Relaxed structures: NbP

A uniaxial stress strained NbP along [001]. Positive strain is tensile. The atoms and the rest of the lattice relaxed, so that the only stress is the imposed one.

NbP (I41md), -1.5% uniaxial strain along [001], relaxed in PBE (GPAW):
{"group": "I4_1md", "cell": {"a": 3.356, "c": 11.273}, "sites": [["Nb", "4a", 0, 0, 0.4996], ["P", "4a", 0, 0, 0.9178]]}

NbP (I41md), +1.5% uniaxial strain along [001], relaxed in PBE (GPAW):
{"group": "I4_1md", "cell": {"a": 3.329, "c": 11.617}, "sites": [["Nb", "4a", 0, 0, 0.5005], ["P", "4a", 0, 0, 0.9169]]}

NbP (I41md), +3% uniaxial strain along [001], relaxed in PBE (GPAW):
{"group": "I4_1md", "cell": {"a": 3.316, "c": 11.788}, "sites": [["Nb", "4a", 0, 0, 0.5009], ["P", "4a", 0, 0, 0.9165]]}

NbP (I41md), +3% uniaxial strain along [001], other dimensions held, relaxed in PBE (GPAW):
{"group": "I4_1md", "cell": {"a": 3.342, "c": 11.788}, "sites": [["Nb", "4a", 0, 0, 0.5007], ["P", "4a", 0, 0, 0.9166]]}
